Crystal record: W4Se7Te (Cm)

The starting structure is that of WSe2 (P6_3/mmc), with 1/8 of the Se replaced by Te in one ordered arrangement.

Method
PBE+D3(BJ): plane-wave DFT (VASP), gave the structure
HSE06@PBE: hybrid DFT (GPAW), at the PBE+D3(BJ) geometry
PET-OMat-S+D3(BJ): machine-learned potential, relaxed for itself

Computing times, on virtual CPUs of a shared server
Method | k-points | One run
PBE+D3(BJ) (VASP) | 8×5×8 | not given
GLLB-SC (GPAW) | 8×5×8 | 11 min on 8 CPUs
HSE06@PBE (GPAW) | 4×3×4 | 23 min on 6 CPUs
PET-OMat-S+D3(BJ) | n/a | under 1 s on 1 CPU
One run is the wall time to compute the 12-atom cell from scratch, at fixed geometry with those k-points, plus any analysis of its bands, orbitals and charges, which differs between methods.

The HSE06@PBE k-mesh misses a band edge, which was reached by a step of 0.42 eV along the PBE+D3(BJ) bands. Spin-orbit coupling is left out of the properties listed below, though the crystal holds Te and W. A review of the runs doubts the band gap from PBE+D3(BJ) (VASP), GLLB-SC (GPAW) and HSE06@PBE (GPAW), as the k-points may have missed a band edge, or a crossing of bands.

Structure
data_W4Se7Te
_symmetry_space_group_name_H-M 'Cm'
_symmetry_Int_Tables_number 8
_cell_length_a 26.541
_cell_length_b 3.308
_cell_length_c 5.723
_cell_angle_alpha 90
_cell_angle_beta 102.43
_cell_angle_gamma 90
loop_
_atom_site_label
_atom_site_fract_x
_atom_site_fract_y
_atom_site_fract_z
Se1 0.9381 0 0.2724
Se2 0.1932 0 0.8613
Se3 0.8089 0 0.1419
Se4 0.0629 0 0.7299
Se5 0.4384 0 0.77
Se6 0.6919 0 0.3575
Se7 0.3087 0 0.6422
Te1 0.5545 0 0.2214
W1 0.3737 0 0.0397
W2 0.628 0 0.9575
W3 0.8734 0 0.5404
W4 0.1282 0 0.4657

Properties
Property | PBE+D3(BJ) | HSE06@PBE | PET-OMat-S+D3(BJ)
Band gap (eV) | 0.82 | 1.24 | n/a
Formation energy (eV/atom) | −0.485 | n/a | −0.488
Volume per atom (Å³) | 20.44 | n/a | 20.62
Bulk modulus (GPa) | n/a | n/a | 54

In PBE+D3(BJ) the gap is indirect; the valence edge is mainly W d; the conduction edge is mainly W d. The tight-binding model GFN1-xTB disagrees on the volume per atom, giving 18.89 Å³.

Stability
At 0 K, PET-OMat-S+D3(BJ) finds no imaginary vibration in a supercell of 24 atoms.